Relaxed structures: GeBi4Te7

The amount of As in GeBi4Te7 was varied, by putting it in place of one Te atom (site 2 of 4) in cells of 36 and 12 atoms. In each cell the atoms and the lattice relaxed.

As substituting for Te (site 2 of 4) in GeBi4Te7 (P-3m1), 4.76% As, relaxed in rev-vdW-DF2 (VASP):
{"group": "P-31m", "cell": {"a": 7.561, "c": 23.811}, "sites": [["As", "1b", 0, 0, 0.5], ["Bi", "6k", 0, 0.3165, 0.5812], ["Bi", "6k", 0, 0.3322, 0.8417], ["Ge", "1a", 0, 0, 0], ["Ge", "2c", "1/3", "2/3", 0], ["Te", "2d", "1/3", "2/3", 0.5], ["Te", "2e", 0, 0, 0.2332], ["Te", "4h", "1/3", "2/3", 0.232], ["Te", "6k", 0, 0.3336, 0.0696], ["Te", "6k", 0, 0.339, 0.3434]]}

As substituting for Te (site 2 of 4) in GeBi4Te7 (P-3m1), 14.3% As, relaxed in rev-vdW-DF2 (VASP):
12
Lattice="0 2.1566 -3.7353 0 2.1566 3.7353 23.4879 0 0" pbc="T T T"
Bi 3.822 2.157 -1.245
Bi 10.026 2.157 -1.245
Te 15.351 2.157 -1.245
Te 21.815 2.157 -1.245
Ge 0 0 0
Te 5.622 0 0
As 11.744 0 0
Te 17.866 0 0
Te 1.673 2.157 1.245
Te 8.137 2.157 1.245
Bi 13.462 2.157 1.245
Bi 19.666 2.157 1.245
